Relaxed structures: FeAl3Si2

In FeAl3Si2, one Fe atom in 4 was replaced by Mn, Co or Ni. All runs used one cell of 24 atoms, in which the atoms and the lattice relaxed.

FeAl3Si2 (Pbcn), relaxed in r2SCAN (our DFT code):
{"group": "Pbcn", "cell": {"a": 6.026, "b": 6.027, "c": 9.395}, "sites": [["Al", "4a", 0, 0, 0], ["Al", "8d", 0.1395, 0.368, 0.1364], ["Fe", "4c", 0, 0.0124, 0.25], ["Si", "8d", 0.164, 0.3268, 0.8451]]}

FeAl3Si2 (Pbcn), relaxed in PBEsol (our DFT code):
{"group": "Pbcn", "cell": {"a": 6.011, "b": 6.009, "c": 9.411}, "sites": [["Al", "4a", 0, 0, 0], ["Al", "8d", 0.1371, 0.371, 0.8661], ["Fe", "4c", 0, 0.015, 0.75], ["Si", "8d", 0.1658, 0.3235, 0.1563]]}

FeAl3Si2 (Pbcn), relaxed in LDA (VASP):
{"group": "Pbcn", "cell": {"a": 5.981, "b": 5.98, "c": 9.353}, "sites": [["Al", "4a", 0, 0, 0], ["Al", "8d", 0.1383, 0.3694, 0.8653], ["Fe", "4c", 0, 0.0141, 0.75], ["Si", "8d", 0.1652, 0.3249, 0.1557]]}

FeAl3Si2 (Pbcn), relaxed in MS-B86bl (VASP):
{"group": "Pbcn", "cell": {"a": 6.033, "b": 6.031, "c": 9.463}, "sites": [["Al", "4a", 0, 0, 0], ["Al", "8d", 0.1374, 0.3716, 0.866], ["Fe", "4c", 0, 0.015, 0.75], ["Si", "8d", 0.166, 0.3227, 0.1551]]}

FeAl3Si2 (Pbcn), relaxed in HSE06 (our DFT code):
{"group": "Pbcn", "cell": {"a": 6.004, "b": 6.006, "c": 9.372}, "sites": [["Al", "4a", 0, 0, 0], ["Al", "8d", 0.139, 0.3689, 0.1351], ["Fe", "4c", 0, 0.0135, 0.25], ["Si", "8d", 0.1656, 0.3241, 0.8445]]}

Mn substituting for Fe in FeAl3Si2 (Pbcn), 1 in 4, relaxed in r2SCAN (our DFT code):
24
Lattice="0 -6.0566 0 -6.0488 0 -0.0099 -0.0155 0 -9.3667" pbc="T T T"
Al -3.034 -3.026 -9.364
Al -5.227 -3.821 -8.097
Al -3.887 -0.793 -8.097
Si -2.043 -5.003 -7.896
Si -1.005 -1.965 -7.904
Mn -0.012 -5.969 -7.025
Fe -3.036 -2.945 -7.03
Si -4.029 -5.003 -6.164
Si -5.067 -1.965 -6.156
Al -0.845 -3.821 -5.963
Al -2.185 -0.793 -5.963
Al -0.01 -6.047 -4.682
Al -3.038 -3.026 -4.696
Al -3.857 -5.264 -3.43
Al -5.217 -2.239 -3.429
Si -1.005 -4.084 -3.215
Si -2.036 -1.066 -3.217
Fe -3.028 -3.115 -2.347
Fe -0.004 -0.088 -2.342
Si -5.052 -4.084 -1.478
Si -4.02 -1.066 -1.476
Al -2.199 -5.264 -1.263
Al -0.839 -2.239 -1.265
Al -6.047 -6.047 -0.012

Mn substituting for Fe in FeAl3Si2 (Pbcn), 1 in 4, relaxed in PBEsol (our DFT code):
24
Lattice="0 -6.035 0 -6.0317 0 -0.011 -0.0171 0 -9.386" pbc="T T T"
Al -3.029 -3.015 -9.385
Al -5.229 -3.789 -8.138
Al -3.863 -0.77 -8.138
Si -2.027 -4.964 -7.9
Si -1.015 -1.938 -7.906
Mn -0.013 -5.934 -7.039
Fe -3.029 -2.919 -7.045
Si -4.03 -4.964 -6.19
Si -5.042 -1.938 -6.184
Al -0.829 -3.789 -5.952
Al -2.195 -0.77 -5.952
Al -0.009 -6.025 -4.69
Al -3.029 -3.015 -4.705
Al -3.832 -5.265 -3.46
Al -5.218 -2.25 -3.459
Si -1.013 -4.09 -3.209
Si -2.019 -1.083 -3.212
Fe -3.02 -3.119 -2.352
Fe -0.004 -0.104 -2.346
Si -5.028 -4.09 -1.495
Si -4.022 -1.083 -1.492
Al -2.209 -5.265 -1.244
Al -0.823 -2.25 -1.245
Al -6.031 -6.025 -0.014

Mn substituting for Fe in FeAl3Si2 (Pbcn), 1 in 4, relaxed in LDA (VASP):
24
Lattice="0 -6.0067 0 -6.0038 0 -0.0111 -0.0173 0 -9.3255" pbc="T T T"
Al -3.015 -3 -9.324
Al -5.198 -3.779 -8.079
Al -3.852 -0.775 -8.079
Si -2.021 -4.948 -7.853
Si -1.007 -1.936 -7.86
Mn -0.013 -5.911 -6.994
Fe -3.015 -2.909 -7
Si -4.008 -4.948 -6.146
Si -5.022 -1.936 -6.139
Al -0.831 -3.779 -5.92
Al -2.178 -0.775 -5.92
Al -0.01 -5.997 -4.66
Al -3.015 -3 -4.675
Al -3.821 -5.232 -3.431
Al -5.187 -2.231 -3.43
Si -1.005 -4.064 -3.194
Si -2.013 -1.07 -3.195
Fe -3.006 -3.101 -2.337
Fe -0.004 -0.099 -2.331
Si -5.008 -4.064 -1.48
Si -3.999 -1.07 -1.478
Al -2.192 -5.232 -1.243
Al -0.825 -2.231 -1.243
Al -6.003 -5.997 -0.014

Mn substituting for Fe in FeAl3Si2 (Pbcn), 1 in 4, relaxed in MS-B86bl (VASP):
24
Lattice="0 -6.0597 0 -6.0545 0 -0.0116 -0.0181 0 -9.4362" pbc="T T T"
Al -3.041 -3.025 -9.435
Al -5.248 -3.799 -8.181
Al -3.881 -0.77 -8.18
Si -2.036 -4.979 -7.956
Si -1.022 -1.942 -7.965
Mn -0.014 -5.955 -7.077
Fe -3.041 -2.93 -7.083
Si -4.045 -4.979 -6.21
Si -5.06 -1.942 -6.201
Al -0.834 -3.799 -5.985
Al -2.201 -0.77 -5.986
Al -0.011 -6.047 -4.717
Al -3.041 -3.025 -4.731
Al -3.846 -5.291 -3.481
Al -5.237 -2.264 -3.479
Si -1.018 -4.113 -3.233
Si -2.026 -1.094 -3.236
Fe -3.032 -3.136 -2.365
Fe -0.005 -0.107 -2.359
Si -5.045 -4.113 -1.497
Si -4.037 -1.094 -1.494
Al -0.826 -2.264 -1.25
Al -2.218 -5.291 -1.248
Al -6.052 -6.047 -0.013

Mn substituting for Fe in FeAl3Si2 (Pbcn), 1 in 4, relaxed in HSE06 (our DFT code):
24
Lattice="0 -6.0344 0 -6.0267 0 -0.0136 -0.0212 0 -9.3456" pbc="T T T"
Al -3.031 -3.01 -9.345
Al -5.219 -3.8 -8.093
Al -3.879 -0.783 -8.09
Si -2.034 -4.967 -7.875
Si -1.016 -1.943 -7.888
Mn -0.016 -5.937 -7.009
Fe -3.029 -2.928 -7.016
Si -4.025 -4.967 -6.157
Si -5.042 -1.943 -6.144
Al -0.84 -3.8 -5.939
Al -2.18 -0.783 -5.942
Al -0.012 -6.021 -4.672
Al -3.028 -3.01 -4.687
Al -3.836 -5.253 -3.442
Al -5.204 -2.237 -3.438
Si -1.012 -4.089 -3.193
Si -2.022 -1.08 -3.199
Fe -3.019 -3.115 -2.343
Fe -0.005 -0.099 -2.336
Si -5.025 -4.089 -1.493
Si -4.015 -1.08 -1.487
Al -2.201 -5.253 -1.244
Al -0.833 -2.237 -1.249
Al -6.026 -6.021 -0.015

Co substituting for Fe in FeAl3Si2 (Pbcn), 1 in 4, relaxed in r2SCAN (our DFT code):
24
Lattice="0 -6.0124 0 -6.0095 0 0.0038 0.0059 0 -9.4391" pbc="T T T"
Al -5.158 -3.799 -8.153
Al -3.823 -0.804 -8.153
Si -2.024 -4.969 -8.005
Si -0.986 -1.991 -7.999
Co 0.004 -5.953 -7.079
Fe -3 -2.942 -7.077
Si -3.977 -4.969 -6.15
Si -5.014 -1.991 -6.155
Al -0.843 -3.799 -6.001
Al -2.177 -0.804 -6.002
Al -2.995 -3.01 -4.706
Al -0.002 -0.007 -4.714
Al -3.853 -5.21 -3.416
Al -5.162 -2.202 -3.413
Si -0.973 -4.038 -3.27
Si -2.026 -1.023 -3.27
Fe -3.003 -3.07 -2.358
Fe 0.001 -0.064 -2.36
Si -5.033 -4.038 -1.446
Si -3.981 -1.023 -1.445
Al -2.153 -5.21 -1.3
Al -0.845 -2.202 -1.303
Al -3.012 -3.01 -0.01
Al -6.005 -0.007 -0.002

Co substituting for Fe in FeAl3Si2 (Pbcn), 1 in 4, relaxed in PBEsol (our DFT code):
24
Lattice="0 -5.9971 0 -5.9945 0 0.0037 0.0058 0 -9.4521" pbc="T T T"
Al -5.158 -3.771 -8.188
Al -3.8 -0.786 -8.188
Si -2.007 -4.937 -8.002
Si -0.994 -1.964 -7.998
Co 0.004 -5.921 -7.089
Fe -2.993 -2.919 -7.087
Si -3.978 -4.937 -6.173
Si -4.992 -1.964 -6.177
Al -0.828 -3.771 -5.987
Al -2.186 -0.786 -5.987
Al -2.989 -3.003 -4.713
Al -0.003 -0.007 -4.721
Al -3.831 -5.215 -3.444
Al -5.164 -2.214 -3.442
Si -0.983 -4.048 -3.262
Si -2.01 -1.042 -3.26
Fe -2.996 -3.078 -2.361
Fe 0.001 -0.079 -2.363
Si -5.009 -4.048 -1.461
Si -3.981 -1.042 -1.462
Al -2.161 -5.215 -1.278
Al -0.828 -2.214 -1.28
Al -3.002 -3.003 -0.009
Al -5.988 -0.007 -0.001

Co substituting for Fe in FeAl3Si2 (Pbcn), 1 in 4, relaxed in LDA (VASP):
24
Lattice="0 -5.968 0 -5.9646 0 0.0038 0.0059 0 -9.394" pbc="T T T"
Al -5.125 -3.762 -8.13
Al -3.788 -0.791 -8.13
Si -2.001 -4.921 -7.958
Si -0.985 -1.962 -7.954
Co 0.004 -5.896 -7.045
Fe -2.978 -2.91 -7.044
Si -3.955 -4.921 -6.129
Si -4.971 -1.962 -6.133
Al -0.83 -3.762 -5.957
Al -2.167 -0.791 -5.957
Al -2.974 -2.988 -4.684
Al -0.002 -0.007 -4.692
Al -3.818 -5.18 -3.416
Al -5.131 -2.194 -3.414
Si -0.974 -4.02 -3.247
Si -2.004 -1.029 -3.246
Fe -2.981 -3.058 -2.347
Fe 0.001 -0.074 -2.348
Si -4.988 -4.02 -1.446
Si -3.958 -1.029 -1.448
Al -2.144 -5.18 -1.277
Al -0.831 -2.194 -1.28
Al -2.988 -2.988 -0.009
Al -5.959 -0.007 -0.001

Co substituting for Fe in FeAl3Si2 (Pbcn), 1 in 4, relaxed in MS-B86bl (VASP):
24
Lattice="0 -6.018 0 -6.0166 0 0.0043 0.0068 0 -9.5058" pbc="T T T"
Al -5.174 -3.783 -8.232
Al -3.815 -0.786 -8.233
Si -2.012 -4.954 -8.055
Si -0.996 -1.966 -8.05
Co 0.005 -5.943 -7.129
Fe -3.003 -2.93 -7.127
Si -3.995 -4.954 -6.199
Si -5.011 -1.966 -6.205
Al -0.832 -3.783 -6.022
Al -2.191 -0.786 -6.021
Al -3.001 -3.015 -4.739
Al 0 -0.009 -4.748
Al -3.848 -5.235 -3.459
Al -5.18 -2.223 -3.457
Si -0.986 -4.063 -3.295
Si -2.016 -1.046 -3.295
Fe -3.007 -3.085 -2.374
Fe 0.002 -0.077 -2.376
Si -5.027 -4.063 -1.453
Si -3.997 -1.046 -1.454
Al -2.165 -5.235 -1.289
Al -0.834 -2.223 -1.292
Al -3.012 -3.015 -0.009
Al -6.013 -0.009 -0.001

Co substituting for Fe in FeAl3Si2 (Pbcn), 1 in 4, relaxed in HSE06 (our DFT code):
24
Lattice="0 -5.9941 0 -5.9882 0 0.0064 0.01 0 -9.4209" pbc="T T T"
Al -5.137 -3.78 -8.146
Al -3.799 -0.8 -8.149
Si -2.003 -4.942 -7.981
Si -0.987 -1.968 -7.974
Co 0.008 -5.932 -7.066
Fe -2.987 -2.928 -7.063
Si -4.986 -1.968 -6.151
Si -3.971 -4.942 -6.144
Al -0.836 -3.78 -5.979
Al -2.174 -0.8 -5.976
Al -2.985 -3.005 -4.694
Al -0.002 -0.007 -4.703
Al -3.837 -5.2 -3.415
Al -5.145 -2.198 -3.413
Si -0.978 -4.038 -3.26
Si -2.01 -1.033 -3.261
Fe -2.992 -3.064 -2.352
Fe 0.003 -0.068 -2.355
Si -5.006 -4.038 -1.444
Si -3.973 -1.033 -1.443
Al -2.146 -5.2 -1.289
Al -0.838 -2.198 -1.291
Al -2.998 -3.005 -0.01
Al -5.981 -0.007 -0.001

Ni substituting for Fe in FeAl3Si2 (Pbcn), 1 in 4, relaxed in r2SCAN (our DFT code):
24
Lattice="0 -6.0048 0 -6.0082 0 -0.0002 -0.0003 0 -9.5045" pbc="T T T"
Al -5.153 -3.78 -8.219
Al -3.807 -0.808 -8.216
Si -2.045 -4.95 -8.095
Si -1.005 -2.029 -8.096
Ni 0 -5.953 -7.128
Fe -3.004 -2.94 -7.128
Si -3.963 -4.95 -6.162
Si -5.004 -2.029 -6.161
Al -0.856 -3.78 -6.038
Al -2.201 -0.808 -6.041
Al -2.988 -3.005 -4.724
Al -0.012 -0.011 -4.735
Al -3.864 -5.197 -3.43
Al -5.155 -2.2 -3.424
Si -0.963 -4.024 -3.3
Si -2.041 -1.011 -3.292
Fe -3.004 -3.067 -2.376
Fe 0 -0.064 -2.376
Si -5.045 -4.024 -1.452
Si -3.968 -1.011 -1.46
Al -2.144 -5.197 -1.323
Al -0.853 -2.2 -1.328
Al -3.021 -3.005 -0.028
Al -5.996 -0.011 -0.017

Ni substituting for Fe in FeAl3Si2 (Pbcn), 1 in 4, relaxed in PBEsol (our DFT code):
24
Lattice="0 -5.9907 0 -5.992 0 0.0027 0.0044 0 -9.5171" pbc="T T T"
Al -5.147 -3.753 -8.252
Al -3.779 -0.792 -8.25
Si -2.025 -4.92 -8.088
Si -1.006 -2 -8.09
Ni 0.003 -5.921 -7.138
Fe -2.993 -2.919 -7.136
Si -3.96 -4.92 -6.185
Si -4.98 -2 -6.182
Al -0.839 -3.753 -6.021
Al -2.207 -0.792 -6.023
Al -2.981 -3 -4.73
Al -0.014 -0.011 -4.743
Al -3.84 -5.204 -3.456
Al -5.153 -2.21 -3.449
Si -0.971 -4.034 -3.289
Si -2.024 -1.029 -3.283
Fe -2.995 -3.076 -2.378
Fe 0.001 -0.078 -2.379
Si -5.019 -4.034 -1.467
Si -3.966 -1.029 -1.473
Al -2.15 -5.204 -1.299
Al -0.837 -2.21 -1.307
Al -3.009 -3 -0.026
Al -5.976 -0.011 -0.013

Ni substituting for Fe in FeAl3Si2 (Pbcn), 1 in 4, relaxed in LDA (VASP):
24
Lattice="0 -5.9615 0 -5.9635 0 0.0016 0.0026 0 -9.4555" pbc="T T T"
Al -5.116 -3.744 -8.192
Al -3.769 -0.795 -8.191
Si -2.02 -4.902 -8.043
Si -0.999 -1.997 -8.043
Ni 0.002 -5.894 -7.092
Fe -2.98 -2.908 -7.091
Si -3.94 -4.902 -6.138
Si -4.961 -1.997 -6.139
Al -0.843 -3.744 -5.99
Al -2.191 -0.795 -5.991
Al -2.968 -2.984 -4.699
Al -0.013 -0.011 -4.713
Al -3.828 -5.17 -3.428
Al -5.125 -2.193 -3.422
Si -0.964 -4.008 -3.275
Si -2.017 -1.018 -3.266
Fe -2.981 -3.057 -2.363
Fe 0.001 -0.075 -2.364
Si -4.998 -4.008 -1.451
Si -3.945 -1.018 -1.461
Al -2.134 -5.17 -1.298
Al -0.837 -2.193 -1.304
Al -2.994 -2.984 -0.027
Al -5.95 -0.011 -0.013

Ni substituting for Fe in FeAl3Si2 (Pbcn), 1 in 4, relaxed in MS-B86bl (VASP):
24
Lattice="0 -6.0112 0 -6.0142 0 0.0014 0.0022 0 -9.5757" pbc="T T T"
Al -5.164 -3.768 -8.3
Al -3.798 -0.793 -8.299
Si -2.034 -4.941 -8.147
Si -1.007 -2.006 -8.147
Ni 0.002 -5.947 -7.182
Fe -3.005 -2.931 -7.181
Si -3.977 -4.941 -6.215
Si -5.003 -2.006 -6.215
Al -0.846 -3.768 -6.062
Al -2.213 -0.793 -6.063
Al -2.995 -3.01 -4.759
Al -0.009 -0.015 -4.771
Al -3.859 -5.219 -3.472
Al -5.171 -2.218 -3.466
Si -0.974 -4.048 -3.329
Si -2.031 -1.03 -3.321
Fe -3.007 -3.079 -2.393
Fe 0.001 -0.074 -2.394
Si -5.039 -4.048 -1.457
Si -3.982 -1.03 -1.466
Al -2.154 -5.219 -1.314
Al -0.843 -2.218 -1.321
Al -3.018 -3.01 -0.028
Al -6.005 -0.015 -0.015

Ni substituting for Fe in FeAl3Si2 (Pbcn), 1 in 4, relaxed in HSE06 (our DFT code):
24
Lattice="0 -5.9897 0 -5.9916 0 0.0012 0.0019 0 -9.4872" pbc="T T T"
Al -5.137 -3.757 -8.216
Al -3.781 -0.804 -8.217
Si -2.029 -4.925 -8.071
Si -1.006 -2.009 -8.072
Ni 0.001 -5.93 -7.115
Fe -2.994 -2.924 -7.115
Si -3.959 -4.925 -6.159
Si -4.982 -2.009 -6.158
Al -0.852 -3.757 -6.013
Al -2.208 -0.804 -6.013
Al -2.985 -3.005 -4.711
Al -0.014 -0.011 -4.723
Al -3.852 -5.191 -3.429
Al -5.146 -2.2 -3.424
Si -0.969 -4.026 -3.294
Si -2.027 -1.022 -3.283
Fe -2.995 -3.064 -2.371
Fe 0 -0.07 -2.372
Si -3.963 -1.022 -1.46
Si -5.021 -4.026 -1.448
Al -2.138 -5.191 -1.314
Al -0.845 -2.2 -1.319
Al -3.006 -3.005 -0.032
Al -5.976 -0.011 -0.02
